Relaxed structures: YTaN2O

Films of YTaN2O with (100) faces were cut to different thicknesses. Each has the bulk's composition, and bare surfaces. Indices refer to the conventional cell of the ordered crystal (Pnma). The in-plane lattice was held at the bulk's, and all atoms relaxed.

YTaN2O (Pnma), relaxed in r2SCAN+D3(BJ)-ATM:
{"group": "Pnma", "cell": {"a": 5.688, "b": 7.793, "c": 5.497}, "sites": [["N", "8d", 0.2082, 0.5588, 0.7073], ["O", "4c", 0.036, 0.75, 0.1139], ["Ta", "4a", 0, 0, 0], ["Y", "4c", 0.0548, 0.25, 0.4771]]}

The (100) surface of YTaN2O (Pnma), 5.7 Å film, relaxed in HSE06:
20
Lattice="7.7922 0 0 0 5.4942 0 0 0 18.2021" pbc="T T F"
N 4.03 3.898 6.757
N 7.658 3.898 6.757
Y 1.948 3.023 7.139
O 5.844 0.532 7.587
Y 5.844 2.726 7.609
Ta 3.996 5.28 8.033
Ta 7.692 5.28 8.033
O 1.948 4.916 8.241
N 0.506 1.707 8.518
N 3.39 1.707 8.518
N 4.402 4.454 9.684
N 7.286 4.454 9.684
O 5.844 2.168 9.962
Ta 0.1 2.533 10.169
Ta 3.796 2.533 10.169
O 1.948 3.279 10.615
Y 1.948 5.473 10.593
Y 5.844 0.276 11.063
N 0.134 1.15 11.446
N 3.762 1.15 11.446

The (100) surface of YTaN2O (Pnma), 5.7 Å film, relaxed in PBEsol:
20
Lattice="7.7628 0 0 0 5.4805 0 0 0 18.2021" pbc="T T F"
N 4.021 3.867 6.756
N 7.623 3.867 6.756
Y 1.941 3.011 7.141
O 5.822 0.545 7.575
Y 5.822 2.736 7.645
Ta 3.982 5.275 8.021
Ta 7.662 5.275 8.021
O 1.941 4.902 8.227
N 0.529 1.702 8.538
N 3.352 1.702 8.538
N 4.41 4.442 9.665
N 7.234 4.442 9.665
O 5.822 2.162 9.976
Ta 0.101 2.535 10.181
Ta 3.781 2.535 10.181
O 1.941 3.285 10.627
Y 1.941 5.476 10.557
Y 5.822 0.271 11.061
N 0.139 1.127 11.446
N 3.742 1.127 11.446

The (100) surface of YTaN2O (Pnma), 5.7 Å film, relaxed in r2SCAN:
20
Lattice="7.8087 0 0 0 5.5067 0 0 0 18.2021" pbc="T T F"
N 4.042 3.905 6.748
N 7.671 3.905 6.748
Y 1.952 3.025 7.131
O 5.857 0.534 7.587
Y 5.857 2.738 7.611
Ta 4.004 5.294 8.027
Ta 7.709 5.294 8.027
O 1.952 4.925 8.236
N 0.512 1.71 8.527
N 3.393 1.71 8.527
N 4.416 4.463 9.675
N 7.297 4.463 9.675
O 5.857 2.171 9.966
Ta 0.1 2.541 10.176
Ta 3.804 2.541 10.176
O 1.952 3.287 10.616
Y 1.952 5.491 10.591
Y 5.857 0.272 11.071
N 0.138 1.151 11.454
N 3.767 1.151 11.454

The (100) surface of YTaN2O (Pnma), 5.7 Å film, relaxed in r2SCAN+D3(BJ)-ATM:
20
Lattice="7.7926 0 0 0 5.4967 0 0 0 18.2021" pbc="T T F"
N 4.034 3.897 6.746
N 7.655 3.897 6.746
Y 1.948 3.016 7.129
O 5.844 0.535 7.583
Y 5.844 2.735 7.615
Ta 3.995 5.286 8.025
Ta 7.693 5.286 8.025
O 1.948 4.914 8.236
N 0.513 1.707 8.53
N 3.383 1.707 8.53
N 4.409 4.456 9.672
N 7.279 4.456 9.672
O 5.844 2.166 9.966
Ta 0.099 2.538 10.177
Ta 3.797 2.538 10.177
O 1.948 3.283 10.619
Y 1.948 5.483 10.587
Y 5.844 0.268 11.073
N 0.137 1.148 11.456
N 3.759 1.148 11.456

The (100) surface of YTaN2O (Pnma), 8.5 Å film, relaxed in HSE06:
30
Lattice="7.7922 0 0 0 5.4942 0 0 0 21.0428" pbc="T T F"
N 4.039 3.766 6.736
N 7.649 3.766 6.736
O 5.844 0.586 7.371
Y 1.948 2.906 7.398
Ta 4.031 5.305 7.779
Ta 7.657 5.305 7.779
Y 5.844 2.738 7.898
O 1.948 5.079 7.874
N 0.416 1.692 8.805
N 3.48 1.692 8.805
N 4.397 4.401 9.407
N 7.291 4.401 9.407
Y 1.948 0.184 10.093
O 5.844 2.103 10.374
Ta 0 2.747 10.521
Ta 3.896 2.747 10.521
O 1.948 3.391 10.669
Y 5.844 5.311 10.95
N 0.501 1.093 11.636
N 3.395 1.093 11.636
N 4.312 3.802 12.238
N 7.376 3.802 12.238
Y 1.948 2.756 13.145
O 5.844 0.415 13.169
Ta 0.135 0.189 13.264
Ta 3.761 0.189 13.264
Y 5.844 2.589 13.645
O 1.948 4.908 13.672
N 0.143 1.728 14.306
N 3.753 1.728 14.306

The (100) surface of YTaN2O (Pnma), 8.5 Å film, relaxed in PBEsol:
30
Lattice="7.7628 0 0 0 5.4805 0 0 0 21.0428" pbc="T T F"
N 4.031 3.73 6.748
N 7.613 3.73 6.748
O 5.822 0.587 7.351
Y 1.941 2.892 7.395
Ta 4.017 5.298 7.777
Ta 7.627 5.298 7.777
Y 5.822 2.73 7.917
O 1.941 5.061 7.863
N 0.424 1.682 8.804
N 3.457 1.682 8.804
N 4.388 4.392 9.408
N 7.256 4.392 9.408
Y 1.941 0.179 10.085
O 5.822 2.087 10.371
Ta 0 2.74 10.521
Ta 3.881 2.74 10.521
O 1.941 3.393 10.671
Y 5.822 5.302 10.957
N 0.507 1.089 11.635
N 3.374 1.089 11.635
N 4.306 3.798 12.239
N 7.339 3.798 12.239
Y 1.941 2.75 13.126
O 5.822 0.42 13.18
Ta 0.136 0.183 13.266
Ta 3.745 0.183 13.266
Y 5.822 2.589 13.648
O 1.941 4.893 13.692
N 0.15 1.75 14.295
N 3.732 1.75 14.295

The (100) surface of YTaN2O (Pnma), 8.5 Å film, relaxed in r2SCAN:
30
Lattice="7.8087 0 0 0 5.5067 0 0 0 21.0428" pbc="T T F"
N 4.054 3.771 6.728
N 7.659 3.771 6.728
O 5.857 0.581 7.369
Y 1.952 2.903 7.38
Ta 4.039 5.316 7.774
Ta 7.674 5.316 7.774
Y 5.857 2.741 7.891
O 1.952 5.083 7.867
N 0.421 1.695 8.8
N 3.484 1.695 8.8
N 4.402 4.413 9.405
N 7.311 4.413 9.405
Y 1.952 0.18 10.092
O 5.857 2.108 10.368
Ta 0 2.753 10.521
Ta 3.904 2.753 10.521
O 1.952 3.398 10.675
Y 5.857 5.327 10.95
N 0.498 1.094 11.638
N 3.407 1.094 11.638
N 4.325 3.811 12.242
N 7.388 3.811 12.242
O 5.857 0.424 13.176
Y 1.952 2.765 13.152
Ta 0.135 0.191 13.269
Ta 3.77 0.191 13.269
Y 5.857 2.604 13.663
O 1.952 4.925 13.674
N 0.15 1.736 14.315
N 3.754 1.736 14.315

The (100) surface of YTaN2O (Pnma), 8.5 Å film, relaxed in r2SCAN+D3(BJ)-ATM:
30
Lattice="7.7926 0 0 0 5.4967 0 0 0 21.0428" pbc="T T F"
N 4.047 3.761 6.73
N 7.642 3.761 6.73
O 5.844 0.583 7.367
Y 1.948 2.895 7.382
Ta 4.03 5.308 7.775
Ta 7.659 5.308 7.775
Y 5.844 2.737 7.898
O 1.948 5.075 7.867
N 0.42 1.692 8.802
N 3.476 1.692 8.802
N 4.393 4.406 9.407
N 7.296 4.406 9.407
Y 1.948 0.177 10.093
O 5.844 2.103 10.367
Ta 0 2.748 10.521
Ta 3.896 2.748 10.521
O 1.948 3.394 10.676
Y 5.844 5.32 10.95
N 0.497 1.09 11.636
N 3.4 1.09 11.636
N 4.317 3.804 12.241
N 7.372 3.804 12.241
Y 1.948 2.76 13.145
O 5.844 0.421 13.176
Ta 0.134 0.189 13.268
Ta 3.762 0.189 13.268
Y 5.844 2.602 13.661
O 1.948 4.914 13.676
N 0.151 1.735 14.312
N 3.746 1.735 14.312

The (100) surface of YTaN2O (Pnma), 11.4 Å film, relaxed in r2SCAN+D3(BJ)-ATM:
40
Lattice="7.7926 0 0 0 5.4967 0 0 0 23.8834" pbc="T T F"
N 4.033 3.816 6.698
N 7.656 3.816 6.698
Y 1.948 2.958 7.282
O 5.844 0.618 7.422
Y 5.844 2.8 7.804
Ta 4.015 5.326 7.814
Ta 7.674 5.326 7.814
O 1.948 5.059 7.958
N 0.462 1.718 8.748
N 3.434 1.718 8.748
N 4.405 4.423 9.409
N 7.284 4.423 9.409
Y 1.948 0.095 10.238
O 5.844 2.113 10.266
Ta 0.013 2.61 10.414
Ta 3.883 2.61 10.414
O 1.948 3.371 10.668
Y 5.844 5.374 10.965
N 0.426 1.145 11.654
N 3.47 1.145 11.654
N 4.322 3.893 12.23
N 7.367 3.893 12.23
Y 1.948 2.626 12.919
O 5.844 0.623 13.215
Ta 3.909 5.359 13.469
Ta 7.78 5.359 13.469
Y 5.844 2.844 13.646
O 1.948 4.861 13.618
N 0.508 1.674 14.474
N 3.388 1.674 14.474
N 4.358 4.466 15.136
N 7.331 4.466 15.136
O 5.844 2.311 15.925
Y 1.948 0.052 16.079
Ta 0.118 2.578 16.07
Ta 3.778 2.578 16.07
O 1.948 3.366 16.461
Y 5.844 0.209 16.601
N 0.137 1.068 17.186
N 3.76 1.068 17.186
